Relaxed structures: MgF2

In MgF2, one Mg atom in 8 was replaced by Cu, Sb or Au. All runs used one cell of 24 atoms, in which the atoms and the lattice relaxed.

Cu substituting for Mg in MgF2 (P42/mnm), 1 in 8, spin-polarized, relaxed in PBEsol (VASP):
{"group": "C2/m", "cell": {"a": 13.837, "b": 6.51, "c": 6.561, "beta": 117.23}, "sites": [["Cu", "2b", 0, 0.5, 0], ["F", "4g", 0, 0.1972, 0], ["F", "4h", 0, 0.3037, 0.5], ["F", "4i", 0.1231, 0, 0.8185], ["F", "4i", 0.1231, 0.5, 0.9336], ["F", "4i", 0.1249, 0, 0.4259], ["F", "4i", 0.1357, 0.5, 0.3444], ["F", "8j", 0.2495, 0.3032, 0.7607], ["Mg", "2c", 0, 0, 0.5], ["Mg", "4i", 0.1245, 0.5, 0.6285], ["Mg", "4i", 0.1267, 0, 0.125], ["Mg", "4i", 0.2486, 0, 0.7455]]}

Sb substituting for Mg in MgF2 (P42/mnm), 1 in 8, spin-polarized, relaxed in PBEsol (VASP):
{"group": "Immm", "cell": {"a": 6.581, "b": 6.7, "c": 12.8}, "sites": [["F", "4g", 0, 0.1753, 0], ["F", "4h", 0, 0.1934, 0.5], ["F", "8l", 0, 0.1968, 0.2504], ["F", "8m", 0.1968, 0.5, 0.3807], ["F", "8m", 0.2041, 0.5, 0.1534], ["Mg", "2b", 0, 0.5, 0.5], ["Mg", "4i", 0, 0, 0.1318], ["Mg", "4i", 0, 0, 0.3735], ["Mg", "4j", 0, 0.5, 0.2629], ["Sb", "2d", 0, 0.5, 0]]}

Au substituting for Mg in MgF2 (P42/mnm), 1 in 8, spin-polarized, relaxed in PBEsol (VASP):
{"group": "C2/m", "cell": {"a": 14.11, "b": 6.595, "c": 6.627, "beta": 116.82}, "sites": [["Au", "2b", 0, 0.5, 0], ["F", "4g", 0, 0.1819, 0], ["F", "4h", 0, 0.307, 0.5], ["F", "4i", 0.1205, 0, 0.8155], ["F", "4i", 0.1214, 0, 0.423], ["F", "4i", 0.1379, 0.5, 0.9404], ["F", "4i", 0.1543, 0.5, 0.3741], ["F", "8j", 0.2497, 0.1979, 0.2353], ["Mg", "2c", 0, 0, 0.5], ["Mg", "4i", 0.1263, 0.5, 0.6301], ["Mg", "4i", 0.1307, 0, 0.1293], ["Mg", "4i", 0.2425, 0, 0.7398]]}
